Relaxed structures: ZnO

The amount of N in ZnO was varied, by putting it in place of one O atom in cells of 54, 32 and 16 atoms. In each cell the atoms and the lattice relaxed.

N substituting for O in ZnO (F-43m), 3.7% N, spin-polarized, relaxed in r2SCAN (VASP):
{"group": "F-43m", "cell": {"a": 13.689}, "sites": [["N", "4a", 0, 0, 0], ["O", "16e", 0.1666, 0.1666, 0.6666], ["O", "16e", 0.1667, 0.1667, 0.3333], ["O", "24f", 0, 0, 0.3332], ["O", "48h", 0.0005, 0.1671, 0.1671], ["Zn", "4d", 0.25, 0.25, 0.75], ["Zn", "16e", 0.0816, 0.0816, 0.0816], ["Zn", "16e", 0.0833, 0.0833, 0.4167], ["Zn", "24g", 0.0836, 0.25, 0.25], ["Zn", "48h", 0.0833, 0.0833, 0.7504]]}

N substituting for O in ZnO (F-43m), 3.7% N, spin-polarized, relaxed in PBEsol (Quantum ESPRESSO):
{"group": "F-43m", "cell": {"a": 13.65}, "sites": [["N", "4a", 0, 0, 0], ["O", "16e", 0.1666, 0.1666, 0.6666], ["O", "16e", 0.1667, 0.1667, 0.3333], ["O", "24f", 0, 0, 0.3332], ["O", "48h", 0.0006, 0.1671, 0.1671], ["Zn", "4d", 0.25, 0.25, 0.75], ["Zn", "16e", 0.0813, 0.0813, 0.0813], ["Zn", "16e", 0.0833, 0.0833, 0.4167], ["Zn", "24g", 0.0836, 0.25, 0.25], ["Zn", "48h", 0.0833, 0.0833, 0.7504]]}

N substituting for O in ZnO (F-43m), 6.25% N, relaxed in r2SCAN (VASP):
{"group": "I-43m", "cell": {"a": 9.121}, "sites": [["N", "2a", 0, 0, 0], ["O", "6b", 0, 0, 0.5], ["O", "24g", 0.0015, 0.2509, 0.2509], ["Zn", "8c", 0.1221, 0.1221, 0.1221], ["Zn", "24g", 0.1244, 0.1244, 0.6264]]}

N substituting for O in ZnO (F-43m), 6.25% N, relaxed in PBEsol (Quantum ESPRESSO):
{"group": "I-43m", "cell": {"a": 9.096}, "sites": [["N", "2a", 0, 0, 0], ["O", "6b", 0, 0, 0.5], ["O", "24g", 0.0015, 0.2509, 0.2509], ["Zn", "8c", 0.1217, 0.1217, 0.1217], ["Zn", "24g", 0.1245, 0.1245, 0.6264]]}

N substituting for O in ZnO (F-43m), 12.5% N, relaxed in r2SCAN (VASP):
{"group": "F-43m", "cell": {"a": 9.12}, "sites": [["N", "4a", 0, 0, 0], ["O", "4b", 0, 0, 0.5], ["O", "24g", 0.0013, 0.25, 0.25], ["Zn", "16e", 0.1223, 0.1223, 0.1223], ["Zn", "16e", 0.1252, 0.1252, 0.6252]]}

N substituting for O in ZnO (F-43m), 12.5% N, relaxed in PBEsol (Quantum ESPRESSO):
{"group": "F-43m", "cell": {"a": 9.091}, "sites": [["N", "4a", 0, 0, 0], ["O", "4b", 0, 0, 0.5], ["O", "24g", 0.0013, 0.25, 0.25], ["Zn", "16e", 0.1221, 0.1221, 0.1221], ["Zn", "16e", 0.1253, 0.1253, 0.6253]]}

N substituting for O in ZnO (F-43m), 12.5% N, relaxed in LDA (GPAW):
{"group": "F-43m", "cell": {"a": 8.946}, "sites": [["N", "4a", 0, 0, 0], ["O", "4b", 0, 0, 0.5], ["O", "24g", 0.0014, 0.25, 0.25], ["Zn", "16e", 0.1221, 0.1221, 0.1221], ["Zn", "16e", 0.1253, 0.1253, 0.6253]]}
